Relaxed structures: W5Cr3N8

The amount of C in W5Cr3N8 was varied, by putting it in place of one N atom (site 1 of 8) in cells of 48 and 16 atoms. In each cell the atoms and the lattice relaxed.

C substituting for N (site 1 of 8) in W5Cr3N8 (P3m1), 4.17% C, spin-polarized, relaxed in r2SCAN (doubtful: the cells may differ in a second way, such as a distortion that only some of them made, so their differences needn't come from the stated change):
48
Lattice="-0.0018 5.1798 -0.0962 -4.4832 -2.5883 0.1923 -0.7501 -0.4335 23.1259" pbc="T T T"
N -0.8 4.716 0.422
N -2.293 2.127 0.518
C -3.788 -0.463 0.604
Cr -0.723 1.303 2.014
Cr -2.267 -1.286 2.106
Cr -3.738 1.261 2.108
N -0.737 3.035 2.699
N -2.21 0.445 2.794
N -3.715 3.018 2.794
W -0.664 3.066 4.659
W -2.156 0.478 4.754
W -3.653 3.066 4.754
N -0.625 1.361 5.879
N -2.118 3.952 5.878
N -3.614 1.364 5.974
Cr -0.563 1.4 7.786
Cr -2.057 3.988 7.785
Cr -3.55 1.4 7.881
N -0.541 3.138 8.378
N -2.036 0.546 8.474
N -3.533 3.139 8.474
W -0.488 3.169 10.371
W -1.973 0.595 10.466
W -3.459 3.17 10.466
N -0.417 1.457 11.615
N -1.933 -1.095 11.712
N -3.449 1.46 11.713
W -0.553 1.608 13.565
W -1.874 3.898 13.568
W -3.195 1.607 13.653
N -1.842 0.472 14.629
N -3.502 -1.831 14.723
N -4.667 0.759 14.713
W -1.779 0.738 16.604
W -3.231 3.266 16.603
W -4.803 0.681 16.702
N -1.737 -0.973 17.824
N -3.262 1.567 17.824
N -4.697 -1.023 17.906
Cr -1.674 -0.967 19.745
Cr -3.171 1.62 19.742
Cr -4.662 -0.97 19.809
N -1.644 0.777 20.343
N -3.158 -1.816 20.439
N -4.645 0.757 20.439
W -1.606 0.794 22.361
W -3.069 3.387 22.359
W -4.578 0.828 22.454

C substituting for N (site 1 of 8) in W5Cr3N8 (P3m1), 4.17% C, spin-polarized, relaxed in HSE06 (doubtful: the cells may differ in a second way, such as a distortion that only some of them made, so their differences needn't come from the stated change):
48
Lattice="-0.0017 5.1688 -0.0965 -4.4738 -2.583 0.1924 -0.7513 -0.4353 23.0441" pbc="T T T"
N -0.797 4.705 0.415
N -2.289 2.122 0.511
C -3.78 -0.462 0.596
Cr -0.731 1.298 1.993
Cr -2.256 -1.286 2.088
Cr -3.73 1.269 2.088
N -0.73 3.028 2.706
N -2.21 0.443 2.803
N -3.707 3.019 2.802
W -2.152 0.477 4.75
W -3.645 3.061 4.749
W -0.662 3.061 4.653
N -0.624 1.36 5.866
N -2.115 3.943 5.865
N -3.606 1.362 5.962
Cr -0.561 1.394 7.771
Cr -2.053 3.979 7.771
Cr -3.543 1.395 7.868
N -0.541 3.129 8.363
N -2.031 0.544 8.459
N -3.524 3.13 8.458
W -0.483 3.162 10.35
W -1.968 0.588 10.445
W -3.455 3.163 10.445
N -0.416 1.452 11.588
N -1.93 -1.094 11.684
N -3.442 1.454 11.684
W -0.56 1.606 13.531
W -1.87 3.878 13.531
W -3.181 1.606 13.615
N -1.841 0.457 14.56
N -4.648 0.759 14.645
N -3.502 -1.825 14.655
W -1.78 0.735 16.527
W -3.229 3.256 16.526
W -4.795 0.679 16.627
N -1.739 -0.974 17.74
N -3.256 1.564 17.744
N -4.693 -1.022 17.824
Cr -1.676 4.199 19.566
Cr -4.657 -0.972 19.725
Cr -3.168 1.613 19.666
N -1.642 0.771 20.257
N -3.157 -1.813 20.354
N -4.639 0.75 20.354
W -1.605 0.79 22.269
W -3.067 3.377 22.269
W -4.571 0.821 22.364

C substituting for N (site 1 of 8) in W5Cr3N8 (P3m1), 12.5% C, spin-polarized, relaxed in r2SCAN (doubtful: the cells may differ in a second way, such as a distortion that only some of them made, so their differences needn't come from the stated change):
16
Lattice="2.9789 0 0 -1.4894 2.5771 0.0959 0 0.8471 23.3091" pbc="T T T"
C -0.012 0.926 0.535
Cr -0.012 2.585 2.144
N 1.478 1.699 2.84
W 1.478 1.625 4.803
N -0.012 2.439 6.028
Cr -0.012 2.366 7.933
N 1.478 1.484 8.538
W 1.478 1.412 10.532
N -0.012 2.225 11.761
W -0.012 2.152 13.732
N 1.478 1.251 14.836
W 1.478 1.177 16.804
N -0.012 1.991 18.022
Cr -0.012 1.919 19.936
N 1.478 1.035 20.568
W 1.478 0.959 22.61

C substituting for N (site 1 of 8) in W5Cr3N8 (P3m1), 12.5% C, spin-polarized, relaxed in PBEsol:
16
Lattice="2.9506 0 0 -1.4753 2.5536 0.0956 0 0.8404 23.2056" pbc="T T T"
C -0.011 0.914 0.569
Cr -0.011 2.559 2.127
N 1.464 1.681 2.803
W 1.464 1.608 4.76
N -0.011 2.413 5.988
Cr -0.011 2.35 7.866
N 1.464 1.475 8.488
W 1.464 1.402 10.47
N -0.011 2.208 11.697
W -0.011 2.134 13.672
N 1.464 1.241 14.784
W 1.464 1.17 16.753
N -0.011 1.976 17.977
Cr -0.011 1.901 19.856
N 1.464 1.024 20.491
W 1.464 0.949 22.515

C substituting for N (site 1 of 8) in W5Cr3N8 (P3m1), 12.5% C, spin-polarized, relaxed in HSE06 (doubtful: the cells may differ in a second way, such as a distortion that only some of them made, so their differences needn't come from the stated change):
16
Lattice="2.9764 0 0 -1.4882 2.5748 0.0955 0 0.8469 23.1906" pbc="T T T"
C -0.012 0.925 0.529
Cr -0.012 2.583 2.14
N 1.477 1.699 2.829
W 1.477 1.625 4.777
N -0.012 2.438 5.997
Cr -0.012 2.362 7.901
N 1.477 1.481 8.502
W 1.477 1.408 10.493
N -0.012 2.222 11.709
W -0.012 2.149 13.674
N 1.477 1.25 14.754
W 1.477 1.177 16.704
N -0.012 1.991 17.911
Cr -0.012 1.918 19.834
N 1.477 1.036 20.449
W 1.477 0.96 22.495
